Relaxed structures: TiMoSe2Te2

Hydrostatic pressure was applied to TiMoSe2Te2. The atoms and the lattice relaxed at each pressure.

TiMoSe2Te2 (Pm), at 0.5 GPa, relaxed in PBE+D3(BJ) (VASP):
{"group": "Pm", "cell": {"a": 5.97, "b": 3.446, "c": 13.079, "beta": 98.57}, "sites": [["Mo", "1b", 0.2156, 0.5, 0.5021], ["Mo", "1b", 0.7684, 0.5, 0.9986], ["Se", "1a", 0.1102, 0, 0.6283], ["Se", "1a", 0.5561, 0, 0.8764], ["Se", "1a", 0.9759, 0, 0.1229], ["Se", "1b", 0.852, 0.5, 0.373], ["Te", "1a", 0.3554, 0, 0.3622], ["Te", "1b", 0.0541, 0.5, 0.854], ["Te", "1b", 0.4815, 0.5, 0.1428], ["Te", "1b", 0.6095, 0.5, 0.6412], ["Ti", "1a", 0.2651, 0, 0.9994], ["Ti", "1a", 0.7561, 0, 0.499]]}

TiMoSe2Te2 (Pm), at 1 GPa, relaxed in PBE+D3(BJ) (VASP):
{"group": "Pm", "cell": {"a": 5.957, "b": 3.438, "c": 13.004, "beta": 98.6}, "sites": [["Mo", "1b", 0.2158, 0.5, 0.5021], ["Mo", "1b", 0.768, 0.5, 0.9987], ["Se", "1a", 0.1111, 0, 0.6292], ["Se", "1a", 0.5551, 0, 0.8756], ["Se", "1a", 0.9757, 0, 0.1239], ["Se", "1b", 0.8525, 0.5, 0.3719], ["Te", "1a", 0.3559, 0, 0.3615], ["Te", "1b", 0.0533, 0.5, 0.8533], ["Te", "1b", 0.4811, 0.5, 0.1436], ["Te", "1b", 0.6102, 0.5, 0.6419], ["Ti", "1a", 0.2643, 0, 0.9995], ["Ti", "1a", 0.757, 0, 0.4989]]}

TiMoSe2Te2 (Pm), at 1.5 GPa, relaxed in PBE+D3(BJ) (VASP):
{"group": "Pm", "cell": {"a": 5.945, "b": 3.429, "c": 12.934, "beta": 98.63}, "sites": [["Mo", "1b", 0.216, 0.5, 0.5021], ["Mo", "1b", 0.7676, 0.5, 0.9988], ["Se", "1a", 0.112, 0, 0.63], ["Se", "1a", 0.5541, 0, 0.875], ["Se", "1a", 0.9754, 0, 0.1248], ["Se", "1b", 0.8529, 0.5, 0.3709], ["Te", "1a", 0.3564, 0, 0.3609], ["Te", "1b", 0.0525, 0.5, 0.8525], ["Te", "1b", 0.4807, 0.5, 0.1443], ["Te", "1b", 0.6109, 0.5, 0.6424], ["Ti", "1a", 0.2635, 0, 0.9995], ["Ti", "1a", 0.758, 0, 0.4988]]}
